Relaxed structures: SrO2

In SrO2, every Sr atom was replaced by Ca or Ba. Each began in the structure of SrO2, and the atoms and the lattice relaxed within its symmetry.

SrO2 (C2/c), relaxed in SCAN (VASP):
{"group": "C2/c", "cell": {"a": 7.258, "b": 3.804, "c": 7.444, "beta": 119.02}, "sites": [["O", "8f", 0.234, 0.1642, 0.0828], ["Sr", "4e", 0, 0.1645, 0.25]]}

CaO2 (C2/c), relaxed in r2SCAN (VASP):
{"group": "C2/c", "cell": {"a": 6.788, "b": 3.647, "c": 7.013, "beta": 118.08}, "sites": [["Ca", "4e", 0, 0.1427, 0.25], ["O", "8f", 0.2436, 0.1428, 0.0884]]}

CaO2 (C2/c), relaxed in BEEF-vdW (VASP):
{"group": "C2/c", "cell": {"a": 6.865, "b": 3.713, "c": 7.107, "beta": 117.8}, "sites": [["Ca", "4e", 0, 0.1396, 0.25], ["O", "8f", 0.2454, 0.1399, 0.0881]]}

CaO2 (C2/c), relaxed in LDA (GPAW):
{"group": "C2/c", "cell": {"a": 6.655, "b": 3.573, "c": 6.845, "beta": 117.97}, "sites": [["Ca", "4e", 0, 0.1453, 0.25], ["O", "8f", 0.2432, 0.1438, 0.0884]]}

CaO2 (C2/c), relaxed in SCAN (VASP):
{"group": "C2/c", "cell": {"a": 6.765, "b": 3.634, "c": 6.986, "beta": 118.1}, "sites": [["Ca", "4e", 0, 0.1447, 0.25], ["O", "8f", 0.2435, 0.1425, 0.089]]}

CaO2 (C2/c), relaxed in AM05 (SIESTA):
{"group": "C2/c", "cell": {"a": 6.794, "b": 3.647, "c": 6.956, "beta": 117.91}, "sites": [["Ca", "4e", 0, 0.1446, 0.25], ["O", "8f", 0.2448, 0.1419, 0.0887]]}

BaO2 (started in C2/m), relaxed in PBEsol (Quantum ESPRESSO) (doubtful: it relaxed to a cell whose proportions differ from the given one's by over 8%):
{"group": "I4/mmm", "cell": {"a": 3.79, "c": 6.802}, "sites": [["Ba", "2b", 0, 0, 0.5], ["O", "4e", 0, 0, 0.1087]]}

BaO2 (started in C2/m), relaxed in BEEF-vdW (VASP):
{"group": "I4/mmm", "cell": {"a": 3.856, "c": 6.991}, "sites": [["Ba", "2a", 0, 0, 0], ["O", "4e", 0, 0, 0.3919]]}

BaO2 (started in C2/m), relaxed in LDA (GPAW):
{"group": "I4/mmm", "cell": {"a": 3.753, "c": 6.684}, "sites": [["Ba", "2b", 0, 0, 0.5], ["O", "4e", 0, 0, 0.109]]}

BaO2 (C2/m), relaxed in SCAN (VASP):
{"group": "C2/m", "cell": {"a": 7.827, "b": 3.804, "c": 3.805, "beta": 119.06}, "sites": [["Ba", "2d", 0, 0.5, 0.5], ["O", "4i", 0.1094, 0, 0.109]]}

BaO2 (C2/m), relaxed in AM05 (SIESTA):
{"group": "C2/m", "cell": {"a": 7.83, "b": 3.803, "c": 3.803, "beta": 119.05}, "sites": [["Ba", "2c", 0, 0, 0.5], ["O", "4i", 0.1085, 0.5, 0.1084]]}

BaO2 (C2/m), held on the lattice of SrO2, relaxed in r2SCAN (VASP):
{"group": "C2/m", "cell": {"a": 7.253, "b": 3.824, "c": 3.745, "beta": 119.27}, "sites": [["Ba", "2c", 0, 0, 0.5], ["O", "4i", 0.1152, 0.5, 0.1112]]}

BaO2 (C2/m), held on the lattice of SrO2, relaxed in BEEF-vdW (VASP):
{"group": "C2/m", "cell": {"a": 7.297, "b": 3.928, "c": 3.833, "beta": 119.48}, "sites": [["Ba", "2c", 0, 0, 0.5], ["O", "4i", 0.1158, 0.5, 0.1149]]}

BaO2 (C2/m), held on the lattice of SrO2, relaxed in LDA (GPAW):
{"group": "C2/m", "cell": {"a": 7.105, "b": 3.74, "c": 3.667, "beta": 119.48}, "sites": [["Ba", "2c", 0, 0, 0.5], ["O", "4i", 0.115, 0.5, 0.1101]]}

BaO2 (C2/m), held on the lattice of SrO2, relaxed in SCAN (VASP):
{"group": "C2/m", "cell": {"a": 7.255, "b": 3.806, "c": 3.732, "beta": 119.27}, "sites": [["Ba", "2c", 0, 0, 0.5], ["O", "4i", 0.1156, 0.5, 0.1117]]}

BaO2 (C2/m), held on the lattice of SrO2, relaxed in AM05 (SIESTA):
{"group": "C2/m", "cell": {"a": 7.207, "b": 3.864, "c": 3.769, "beta": 119.96}, "sites": [["Ba", "2c", 0, 0, 0.5], ["O", "4i", 0.1159, 0.5, 0.113]]}
